Monoclinic TaWMoN3 from first principles

The starting structure is that of WN (P-6m2), with 1/3 of the W replaced by Ta and 1/3 of the W replaced by Mo in one ordered arrangement.

How was it computed?
We optimised the atoms and lattice with plane-wave PBE in Quantum ESPRESSO, keeping the symmetry. For comparison we relaxed it with the machine-learned potential PET-MAD-S 1.6.

Computing times, on virtual CPUs of a shared server
Method | k-points | One run
PBE (Quantum ESPRESSO) | 14×14×7 | 1.9 min on 8 CPUs
r2SCAN (GPAW) | 14×14×7 | not given
PET-MAD-S 1.6 | n/a | under 1 s on 1 CPU
One run is the wall time to compute the 6-atom cell from scratch, at fixed geometry with those k-points, plus any analysis of its bands, orbitals and charges, which differs between methods.

The density of states is a broadened average over interpolated bands, and can be 20% or more from the value at the Fermi level itself.

Where are the atoms?
Monoclinic, Cm (No. 8), with a = 7.614 Å, b = 2.905 Å, c = 5.798 Å, β = 101.1°
N 2a (0.548, 0, 0.881), 2a (0.225, 0, 0.562), 2a (0.894, 0, 0.224)
Mo 2a (0.168, 0, 0.164)
Ta 2a (0.500, 0, 0.498)
W 2a (0.833, 0, 0.838)

What does the calculation predict?
Formation energy (eV/atom): PBE gives −0.538, PET-MAD-S 1.6 gives −0.649
Volume per atom (Å³): PBE gives 10.49, PET-MAD-S 1.6 gives 10.35
Bulk modulus (GPa): PET-MAD-S 1.6 gives 286
Density of states at E_F (states/eV per atom): PBE gives 0.44

It has no band gap in PBE, and the states at the Fermi level are mainly Mo d and W d.

What is known of its stability?
At 0 K, PET-MAD-S 1.6 finds no imaginary vibration in a supercell of 48 atoms.